Relaxed structures: TaNbAsP

In TaNbAsP, one As atom in 9 was replaced by Si, Ge or Sb. All runs used one cell of 36 atoms, in which the atoms and the lattice relaxed.

Si substituting for As in TaNbAsP (Imm2), 1 in 9, relaxed in PBE:
{"group": "Imm2", "cell": {"a": 10.123, "b": 10.302, "c": 11.555}, "sites": [["As", "4c", 0.1678, 0.5, 0.1664], ["As", "4d", 0, 0.333, 0.6669], ["As", "8e", 0.1667, 0.1667, 0.1672], ["Nb", "2a", 0, 0, 0.2546], ["Nb", "4c", 0.1665, 0.5, 0.7541], ["Nb", "4d", 0, 0.3339, 0.254], ["Nb", "8e", 0.1659, 0.1658, 0.7535], ["P", "2b", 0, 0.5, 0.9177], ["P", "4c", 0.1665, 0, 0.4188], ["P", "4d", 0, 0.1658, 0.9168], ["P", "8e", 0.1667, 0.3336, 0.4176], ["Si", "2a", 0, 0, 0.6666], ["Ta", "2b", 0, 0.5, 0.4957], ["Ta", "4c", 0.1667, 0, 0.9954], ["Ta", "4d", 0, 0.1656, 0.4961], ["Ta", "8e", 0.1666, 0.3331, 0.9953]]}

Ge substituting for As in TaNbAsP (Imm2), 1 in 9, relaxed in PBE:
{"group": "Imm2", "cell": {"a": 10.13, "b": 10.314, "c": 11.567}, "sites": [["As", "4c", 0.168, 0.5, 0.1669], ["As", "4d", 0, 0.3331, 0.6669], ["As", "8e", 0.1664, 0.1664, 0.167], ["Ge", "2a", 0, 0, 0.6667], ["Nb", "2a", 0, 0, 0.2544], ["Nb", "4c", 0.1666, 0.5, 0.7542], ["Nb", "4d", 0, 0.3338, 0.254], ["Nb", "8e", 0.1672, 0.1675, 0.7541], ["P", "2b", 0, 0.5, 0.9179], ["P", "4c", 0.1662, 0, 0.4186], ["P", "4d", 0, 0.1664, 0.9168], ["P", "8e", 0.1667, 0.3338, 0.4177], ["Ta", "2b", 0, 0.5, 0.4957], ["Ta", "4c", 0.1664, 0, 0.9952], ["Ta", "4d", 0, 0.1673, 0.4948], ["Ta", "8e", 0.1667, 0.3333, 0.9954]]}

Sb substituting for As in TaNbAsP (Imm2), 1 in 9, relaxed in PBE:
{"group": "Imm2", "cell": {"a": 10.154, "b": 10.359, "c": 11.621}, "sites": [["As", "4c", 0.1676, 0.5, 0.1683], ["As", "4d", 0, 0.3337, 0.6668], ["As", "8e", 0.1649, 0.1655, 0.1658], ["Nb", "2a", 0, 0, 0.2539], ["Nb", "4c", 0.1668, 0.5, 0.7539], ["Nb", "4d", 0, 0.3335, 0.2543], ["Nb", "8e", 0.1712, 0.1729, 0.7568], ["P", "2b", 0, 0.5, 0.9179], ["P", "4c", 0.166, 0, 0.4169], ["P", "4d", 0, 0.1687, 0.9172], ["P", "8e", 0.1667, 0.3348, 0.4186], ["Sb", "2a", 0, 0, 0.6677], ["Ta", "2b", 0, 0.5, 0.4959], ["Ta", "4c", 0.1654, 0, 0.9944], ["Ta", "4d", 0, 0.1716, 0.4901], ["Ta", "8e", 0.1672, 0.3342, 0.9956]]}
